Relaxed structures: Mg2Zn3S4Se

In Mg2Zn3S4Se, every Zn atom was replaced by Be, Cd, Hg or Pb. Each began in the structure of Mg2Zn3S4Se, and the atoms and the lattice relaxed within its symmetry.

Mg2Zn3S4Se (Imm2), relaxed in HSE06 (VASP):
{"group": "Imm2", "cell": {"a": 3.921, "b": 3.932, "c": 27.878}, "sites": [["Mg", "2a", 0, 0, 0.6947], ["Mg", "2a", 0, 0, 0.9031], ["S", "2b", 0, 0.5, 0.0489], ["S", "2b", 0, 0.5, 0.4547], ["S", "2b", 0, 0.5, 0.6432], ["S", "2b", 0, 0.5, 0.8517], ["Se", "2b", 0, 0.5, 0.252], ["Zn", "2a", 0, 0, 0.0957], ["Zn", "2a", 0, 0, 0.3042], ["Zn", "2a", 0, 0, 0.5017]]}

Mg2Zn3S4Se (Imm2), relaxed in PBEsol (VASP):
{"group": "Imm2", "cell": {"a": 3.893, "b": 3.908, "c": 27.789}, "sites": [["Mg", "2b", 0, 0.5, 0.6944], ["Mg", "2b", 0, 0.5, 0.9034], ["S", "2a", 0, 0, 0.0489], ["S", "2a", 0, 0, 0.4558], ["S", "2a", 0, 0, 0.642], ["S", "2a", 0, 0, 0.8513], ["Se", "2a", 0, 0, 0.2526], ["Zn", "2b", 0, 0.5, 0.0952], ["Zn", "2b", 0, 0.5, 0.3044], ["Zn", "2b", 0, 0.5, 0.5022]]}

Mg2Be3S4Se (Imm2), relaxed in PBEsol (VASP):
{"group": "Imm2", "cell": {"a": 3.623, "b": 3.646, "c": 26.935}, "sites": [["Be", "2b", 0, 0.5, 0.0915], ["Be", "2b", 0, 0.5, 0.3042], ["Be", "2b", 0, 0.5, 0.5061], ["Mg", "2b", 0, 0.5, 0.6925], ["Mg", "2b", 0, 0.5, 0.9052], ["S", "2a", 0, 0, 0.049], ["S", "2a", 0, 0, 0.4641], ["S", "2a", 0, 0, 0.6339], ["S", "2a", 0, 0, 0.8466], ["Se", "2a", 0, 0, 0.2569]]}

Mg2Cd3S4Se (Imm2), relaxed in HSE06 (VASP):
{"group": "Imm2", "cell": {"a": 4.142, "b": 4.149, "c": 29.11}, "sites": [["Cd", "2a", 0, 0, 0.5022], ["Cd", "2a", 0, 0, 0.6957], ["Cd", "2a", 0, 0, 0.9002], ["Mg", "2a", 0, 0, 0.0989], ["Mg", "2a", 0, 0, 0.3031], ["S", "2b", 0, 0.5, 0.0533], ["S", "2b", 0, 0.5, 0.4512], ["S", "2b", 0, 0.5, 0.6445], ["S", "2b", 0, 0.5, 0.849], ["Se", "2b", 0, 0.5, 0.2518]]}

Mg2Cd3S4Se (Imm2), relaxed in PBEsol (VASP):
{"group": "Imm2", "cell": {"a": 4.122, "b": 4.125, "c": 28.844}, "sites": [["Cd", "2b", 0, 0.5, 0.5019], ["Cd", "2b", 0, 0.5, 0.6955], ["Cd", "2b", 0, 0.5, 0.9007], ["Mg", "2b", 0, 0.5, 0.0987], ["Mg", "2b", 0, 0.5, 0.3035], ["S", "2a", 0, 0, 0.0526], ["S", "2a", 0, 0, 0.4512], ["S", "2a", 0, 0, 0.6446], ["S", "2a", 0, 0, 0.8498], ["Se", "2a", 0, 0, 0.2515]]}

Mg2Hg3S4Se (Imm2), relaxed in HSE06 (VASP):
{"group": "Imm2", "cell": {"a": 4.168, "b": 4.173, "c": 29.08}, "sites": [["Hg", "2a", 0, 0, 0.5028], ["Hg", "2a", 0, 0, 0.6957], ["Hg", "2a", 0, 0, 0.8998], ["Mg", "2a", 0, 0, 0.0991], ["Mg", "2a", 0, 0, 0.303], ["S", "2b", 0, 0.5, 0.0541], ["S", "2b", 0, 0.5, 0.4512], ["S", "2b", 0, 0.5, 0.644], ["S", "2b", 0, 0.5, 0.8482], ["Se", "2b", 0, 0.5, 0.2521]]}

Mg2Hg3S4Se (Imm2), relaxed in PBEsol (VASP):
{"group": "Imm2", "cell": {"a": 4.163, "b": 4.166, "c": 28.728}, "sites": [["Hg", "2a", 0, 0, 0.5026], ["Hg", "2a", 0, 0, 0.6953], ["Hg", "2a", 0, 0, 0.9001], ["Mg", "2a", 0, 0, 0.099], ["Mg", "2a", 0, 0, 0.3033], ["S", "2b", 0, 0.5, 0.0537], ["S", "2b", 0, 0.5, 0.4513], ["S", "2b", 0, 0.5, 0.644], ["S", "2b", 0, 0.5, 0.8487], ["Se", "2b", 0, 0.5, 0.2519]]}

Mg2Hg3S4Se (Imm2), relaxed in r2SCAN (VASP):
{"group": "Imm2", "cell": {"a": 4.175, "b": 4.182, "c": 29.0}, "sites": [["Hg", "2a", 0, 0, 0.5029], ["Hg", "2a", 0, 0, 0.6955], ["Hg", "2a", 0, 0, 0.8997], ["Mg", "2a", 0, 0, 0.0992], ["Mg", "2a", 0, 0, 0.303], ["S", "2b", 0, 0.5, 0.0546], ["S", "2b", 0, 0.5, 0.4513], ["S", "2b", 0, 0.5, 0.6436], ["S", "2b", 0, 0.5, 0.8478], ["Se", "2b", 0, 0.5, 0.2524]]}

Mg2Pb3S4Se (Imm2), unstable to distortion according to a learned potential, relaxed in HSE06 (VASP):
{"group": "Imm2", "cell": {"a": 4.288, "b": 4.417, "c": 32.407}, "sites": [["Mg", "2b", 0, 0.5, 0.1016], ["Mg", "2b", 0, 0.5, 0.2998], ["Pb", "2b", 0, 0.5, 0.5071], ["Pb", "2b", 0, 0.5, 0.6955], ["Pb", "2b", 0, 0.5, 0.8945], ["S", "2a", 0, 0, 0.0642], ["S", "2a", 0, 0, 0.4514], ["S", "2a", 0, 0, 0.64], ["S", "2a", 0, 0, 0.8388], ["Se", "2a", 0, 0, 0.2571]]}

Mg2Pb3S4Se (Imm2), unstable to distortion according to a learned potential, relaxed in PBEsol (VASP):
{"group": "Imm2", "cell": {"a": 4.258, "b": 4.396, "c": 32.141}, "sites": [["Mg", "2b", 0, 0.5, 0.1013], ["Mg", "2b", 0, 0.5, 0.2999], ["Pb", "2b", 0, 0.5, 0.5068], ["Pb", "2b", 0, 0.5, 0.6953], ["Pb", "2b", 0, 0.5, 0.8947], ["S", "2a", 0, 0, 0.0641], ["S", "2a", 0, 0, 0.4516], ["S", "2a", 0, 0, 0.6401], ["S", "2a", 0, 0, 0.8392], ["Se", "2a", 0, 0, 0.257]]}

Mg2Pb3S4Se (Imm2), unstable to distortion according to a learned potential, relaxed in r2SCAN (VASP):
{"group": "Imm2", "cell": {"a": 4.264, "b": 4.389, "c": 32.664}, "sites": [["Mg", "2b", 0, 0.5, 0.1016], ["Mg", "2b", 0, 0.5, 0.2997], ["Pb", "2b", 0, 0.5, 0.5071], ["Pb", "2b", 0, 0.5, 0.6956], ["Pb", "2b", 0, 0.5, 0.8945], ["S", "2a", 0, 0, 0.0644], ["S", "2a", 0, 0, 0.4515], ["S", "2a", 0, 0, 0.6399], ["S", "2a", 0, 0, 0.8385], ["Se", "2a", 0, 0, 0.2572]]}

Mg2Cd3S4Se (Imm2), held on the lattice of Mg2Zn3S4Se, relaxed in HSE06 (VASP):
{"group": "Imm2", "cell": {"a": 3.918, "b": 3.93, "c": 27.884}, "sites": [["Cd", "2a", 0, 0, 0.1001], ["Cd", "2a", 0, 0, 0.3043], ["Cd", "2a", 0, 0, 0.4972], ["Mg", "2a", 0, 0, 0.6969], ["Mg", "2a", 0, 0, 0.9008], ["S", "2b", 0, 0.5, 0.0489], ["S", "2b", 0, 0.5, 0.4459], ["S", "2b", 0, 0.5, 0.6519], ["S", "2b", 0, 0.5, 0.8561], ["Se", "2b", 0, 0.5, 0.2478]]}

Mg2Cd3S4Se (Imm2), held on the lattice of Mg2Zn3S4Se, relaxed in PBEsol (VASP):
{"group": "Imm2", "cell": {"a": 3.893, "b": 3.908, "c": 27.789}, "sites": [["Cd", "2b", 0, 0.5, 0.0998], ["Cd", "2b", 0, 0.5, 0.3045], ["Cd", "2b", 0, 0.5, 0.4975], ["Mg", "2b", 0, 0.5, 0.6966], ["Mg", "2b", 0, 0.5, 0.901], ["S", "2a", 0, 0, 0.0489], ["S", "2a", 0, 0, 0.4465], ["S", "2a", 0, 0, 0.6513], ["S", "2a", 0, 0, 0.8559], ["Se", "2a", 0, 0, 0.2482]]}
